Crystal record: CaPdPtAu4 (I-4m2)

This crystal was built from CaPd2Au4 (I4/mmm) by replacing 50% of the Pd by Pt in an ordered pattern.

How was it computed?
Our DFT code relaxed the cell in r2SCAN, with our DFT code's soft PAW datasets, plane waves to 500 eV, Gaussian smearing of 0.1 eV. A copy was also relaxed with the hybrid HSE06 (our DFT code), PBEsol (our DFT code) and the hybrid HISS+SOC (our DFT code).

Computing times, on virtual CPUs of a shared AMD EPYC server
Method | k-points | One run
r2SCAN (our DFT code) | 9×9×9 | 2.1 min on 1 CPU
PBEsol (our DFT code) | 9×9×9 | 50 s on 1 CPU
r2SCAN-L (VASP) | 9×9×9 | not given
r2SCAN+SOC (our DFT code) | 9×9×9 | 2.1 min on 2 CPUs
HSE06 (our DFT code) | 7×7×7 | 1.8 min on 8 CPUs
HISS+SOC (our DFT code) | 7×7×7 | 4.7 min on 16 CPUs
PBEsol+DMFT (w2dynamics) | 8×8×8 | not given
One run is the wall time to compute the 7-atom cell from scratch, at fixed geometry with those k-points, plus any analysis of its bands, orbitals and charges, which differs between methods. DMFT's k-points and times are for primitive cells, which can have fewer atoms, and one run covers its bands and all the iterations of its loop.

HSE06 tends to make a metal's bands too wide and its moments too large, so a GGA is often nearer to measurement. HISS+SOC tends to make a metal's bands too wide and its moments too large, so a GGA is often nearer to measurement. HISS is a doubly range-separated hybrid on PBE, with exact exchange only at middle range. The density of states is a broadened average over interpolated bands, and can be 20% or more from the value at the Fermi level itself.

What does the calculation predict?
Formation energy (eV/atom): r2SCAN gives −0.435, HSE06 gives −0.415, PBEsol gives −0.387
Volume per atom (Å³): r2SCAN gives 18.53, HSE06 gives 18.65, PBEsol gives 18.05, HISS+SOC gives 18.47
Bulk modulus (GPa): r2SCAN gives 135, HSE06 gives 126, PBEsol gives 146
Density of states within 0.4 eV of E_F (states/eV per atom): r2SCAN gives 0.38, HSE06 gives 0.28, PBEsol gives 0.42, HISS+SOC gives 0.28
Shear modulus (GPa): r2SCAN gives 37, HSE06 gives 32, PBEsol gives 42
Debye temperature from elasticity (K): r2SCAN gives 203, HSE06 gives 188, PBEsol gives 215

It has no band gap in r2SCAN. It has none in HSE06 or HISS+SOC either. Dynamical mean-field theory (PBEsol+DMFT in w2dynamics; U = 5.1 eV and J = 0.7 eV on Pd d) describes the paramagnet at 600 K. Such results depend on U and J. The paramagnet is a Fermi liquid. It has a mass enhancement of 1.0 and no large unscreened d moment.

What is known of its stability?
At 0 K, PBEsol finds no imaginary vibration at the zone centre.

Where are the atoms?
{"space_group": "I-4m2 (No. 119)", "abc_angstrom": [6.911, 6.911, 5.43], "angles": [90, 90, 90], "sites": [["Ca", "2a", 0, 0, 0], ["Pt", "2d", 0.5, 0, 0.25], ["Pd", "2c", 0, 0.5, 0.25], ["Au", "8g", 0.2983, 0.2983, 0]]}